Orthorhombic BeZr from first principles

The starting structure is a calculated one from the Open Quantum Materials Database.

The geometry is from r2SCAN (our DFT code, 500 eV cutoff) under symmetry constraints. Values from PBEsol (our DFT code) follow a separate relaxation.

Computing times, on virtual CPUs of a shared AMD EPYC server
Method | k-points | One run
r2SCAN (our DFT code) | 12×12×10 | 53 s on 1 CPU
PBEsol (our DFT code) | 12×12×10 | 35 s on 1 CPU
v2-sregTM (VASP) | 12×12×10 | not given
SCAN (VASP) | 12×12×10 | not given
HSE06 (our DFT code) | 10×10×8 | 42 s on 4 CPUs
One run is the wall time to compute the 4-atom cell from scratch, at fixed geometry with those k-points, plus any analysis of its bands, orbitals and charges, which differs between methods.

The plasma energy is the unscreened one, from the bands' slopes on the Fermi surface, which was sampled on a fine grid of its own, and not on the k-mesh. It is not the plasmon's energy, which is shifted by transitions between bands. Among metals that have been measured, Drude fits to optical data mostly come within 10% of such values for simple and noble metals. They are up to about 40% lower for transition metals and their compounds, and lower still for strongly correlated ones. The mean over directions is a root mean square. The product ρλ of resistivity and mean free path follows from the Fermi surface alone, which was sampled on a fine grid of its own, and not on the k-mesh. It assumes one mean free path λ for all electrons, and gives neither ρ nor λ by itself. The smaller it is, the less resistivity a thin film's or wire's surfaces add. As a guide to real films it is rough: among metals that have been measured, fits to resistivity against thickness match it for some, and are larger for most, at times tenfold. The mean over directions is a harmonic one.

The crystal is orthorhombic (Cmcm). Its primitive cell in extended XYZ format, in Å:
4
Lattice="1.6766 -5.1184 0 1.6766 5.1184 0 0 0 3.7775" pbc="T T T"
Be 1.677 -0.608 2.833
Be 1.677 0.608 0.944
Zr 1.677 -3.579 2.833
Zr 1.677 3.579 0.944

Method | Formation energy (eV/atom) | Volume per atom (Å³) | Drude plasma energy (mean over directions), in eV | Resistivity times mean free path, ρλ (mean over directions), in 10⁻¹⁶ Ω m²
r2SCAN | −0.089 | 16.21 | 4.61 | 7.54
PBEsol | −0.068 | 15.57 | 4.73 | 7.50

It has no band gap in r2SCAN, and the states at the Fermi level are mainly Zr d. It has none in HSE06 either. The machine-learned potential MACE-MPA-0 has no result, as it relaxes the parent to another structure.

At 0 K, PBEsol finds an imaginary vibration in a supercell of 256 atoms, which may only come from too few k-points, though PBEsol in the program GPAW finds no imaginary vibration at the zone centre.